Crystal record: WPtS3Se (P3m1)

This crystal was built from TaPtS3Se (P3m1; itself made from PtS2 by substitution) by replacing Ta by W.

We optimised the atoms and lattice with plane-wave r2SCAN+rVV10, keeping the symmetry. For comparison we relaxed it with rVV10.

Computing times, on virtual CPUs of a shared AMD EPYC server
Method | k-points | One run
r2SCAN+rVV10 | 12×12×3 | 60 s on 1 CPU
rVV10 | 12×12×3 | 39 s on 1 CPU
r2SCAN | 12×12×3 | 42 s on 1 CPU
HSE06 | 10×10×3 | 2.4 min on 4 CPUs
One run is the wall time to compute the 6-atom cell from scratch, at fixed geometry with those k-points, plus any analysis of its bands, orbitals and charges, which differs between methods.

A machine-learned potential finds that this structure, once disturbed, distorts and gains at least 76 meV per atom. The formation energy's elemental references include the S8 molecule. The density of states is a broadened average over interpolated bands, and can be 20% or more from the value at the Fermi level itself.

The crystal is trigonal (P3m1). Its primitive cell in POSCAR format:
WPtS3Se
1.0
3.4347 0 0
-1.7174 2.9745 0
0 0 11.4023
S Se W Pt
3 1 1 1
Direct
0.6667 0.3333 0.108
0 0 0.8809
0.6667 0.3333 0.6354
0 0 0.3693
0.3333 0.6667 0.5121
0.3333 0.6667 0.9943

Property | r2SCAN+rVV10 | rVV10
Formation energy (eV/atom) | −0.477 | −0.408
Volume per atom (Å³) | 19.42 | 19.97
Bulk modulus (GPa) | 48 | 50
Density of states at E_F (states/eV per atom) | 0.15 | 0.18
Shear modulus (GPa) | 32 | 30
Highest phonon at Γ (cm⁻¹) | n/a | 330

It has no band gap in r2SCAN+rVV10. It has none in HSE06 either.

At 0 K, rVV10 finds no imaginary vibration at the zone centre.